Crystal record: Sm2Co3Ge5 (C2/c)

The starting structure is Materials Project mp-1190439.

VASP relaxed the atoms and the lattice in PBE, with PBE PAW potentials (Co, Ge_d, Sm_3), a 520 eV cutoff, Gaussian smearing of 0.1 eV and 4×4×5 k-points along the computed cell's own vectors. The spins are collinear and spin–orbit coupling is left out, so no moment has an orbital part. An atom's moment is the part within a sphere round it, so the atoms' moments needn't add up to the cell's. In a test, such moments on V to Ni lay typically 0.2 to 0.4 μB from measured ordered moments. In a test, a search of spin orders like the one below ended with antiparallel spins for three in four known antiferromagnets, and with parallel ones for seven in eight ferromagnets.

Computing times, on virtual CPUs of a shared Intel Xeon server
Method | k-points | Work | Runs | Total CPU time
PBE (VASP) | 4×4×5 | 1 cell of 20 atoms, relaxed | 4 | 6.1 h
A total includes any relaxation, mostly from another method's geometry, and further runs for band edges, spin states, other properties or references, whose cells and meshes can differ.

The 4f electrons of Sm are frozen in the core, as in Sm³⁺, so no computed moment includes theirs. By Hund's rules the free ion has 0.71 μB, from spin and orbit together, and a crystal's field can lower that. The PBE formation energy is against the pure elements, each relaxed by the same method, and has no fitted corrections. In a test on known compounds, such values lay typically 0.05 eV per atom from measured enthalpies, and over 0.18 in one case of ten. It doesn't show whether the crystal is stable against other compounds.

The crystal is monoclinic, C2/c (No. 15), with a = 11.271 Å, b = 11.823 Å, c = 5.836 Å, β = 120.1°. These and the sites are of the conventional cell, and the computed one has 20 atoms.

Element | Site | Position | Spin moment in PBE, without the 4f electrons of Sm (μB)
Co | 8f | 0.1041, 0.3618, 0.1155 | 0.04
Co | 4e | 0, 0.0037, 1/4 | 0.58
Ge | 8f | 0.1628, 0.0949, 0.6669 | 0.00
Ge | 4e | 0, 0.2234, 1/4 | 0.00
Ge | 4e | 0, 0.5051, 1/4 | 0.00
Ge | 4e | 0, 0.2322, 3/4 | 0.00
Sm | 8f | 0.2651, 0.1362, 0.2664 | 0.00

Property | Method and value
Net spin moment of the 20-atom cell, without the 4f electrons of Sm | PBE gives 1.22 μB
Formation energy | PBE gives −0.587 eV/atom
Volume | PBE gives 16.82 Å³ per atom

In PBE the state given has parallel spins, and no gap or one of under 0.1 eV. Its spins started with sizes of 2.5 μB on Co. The crystal was first relaxed from a start with parallel spins, and one other pattern of signs was then tried at that geometry. The first state is the one given. The other had no atom with a moment of 0.1 μB or more, with a net moment of 0.00 μB for this cell, and lay 12 meV per atom of Co above it. An order that wasn't tried may lie lower. The relaxation kept the symmetry of the atoms and their starting spins. Any distortions of under 0.02 Å were then averaged out.